RuCu2Al (F-43m)

RuCu2Al was modelled from NiCu2Al (F-43m; itself made from Cu3Al by substitution) by replacing Ni by Ru.

GPAW relaxed the cell in PBE, with GPAW's PBE PAW data sets, plane waves to 600 eV, Gaussian smearing of 0.1 eV. A copy was also relaxed with the machine-learned potential SevenNet-0 and LAK (VASP).

Computing times, on virtual CPUs of a shared server
Method | k-points | One run
PBE (GPAW) | 10×10×10 | 47 s on 2 CPUs
LAK (VASP) | 10×10×10 | not given
SevenNet-0 | n/a | under 1 s on 1 CPU
One run is the wall time to compute the 4-atom cell from scratch, at fixed geometry with those k-points, plus any analysis of its bands, orbitals and charges, which differs between methods.

The plasma energy is the unscreened one, from the bands' slopes on the Fermi surface, which was sampled on a fine grid of its own, and not on the k-mesh. It is not the plasmon's energy, which is shifted by transitions between bands. Among metals that have been measured, Drude fits to optical data mostly come within 10% of such values for simple and noble metals. They are up to about 40% lower for transition metals and their compounds, and lower still for strongly correlated ones. The product ρλ of resistivity and mean free path follows from the Fermi surface alone, which was sampled on a fine grid of its own, and not on the k-mesh. It assumes one mean free path λ for all electrons, and gives neither ρ nor λ by itself. The smaller it is, the less resistivity a thin film's or wire's surfaces add. As a guide to real films it is rough: among metals that have been measured, fits to resistivity against thickness match it for some, and are larger for most, at times tenfold.

Property | PBE | SevenNet-0 | LAK
Formation energy (eV/atom) | −0.146 | −0.145 | −0.198
Volume per atom (Å³) | 13.02 | 12.84 | 13.08
Drude plasma energy (mean over directions), in eV | 4.63 | n/a | n/a
Resistivity times mean free path, ρλ (mean over directions), in 10⁻¹⁶ Ω m² | 13.5 | n/a | n/a

It has no band gap in PBE, and the states at the Fermi level are mainly Ru d and Cu d.

At 0 K, PBE in the program VASP finds no imaginary vibration at the zone centre.

The crystal is cubic, F-43m (No. 216), with a = 5.928 Å. Its sites are Al 4a (0, 0, 0); Ru 4c (1/4, 1/4, 1/4); Cu 4b (0, 0, 1/2), 4d (1/4, 1/4, 3/4).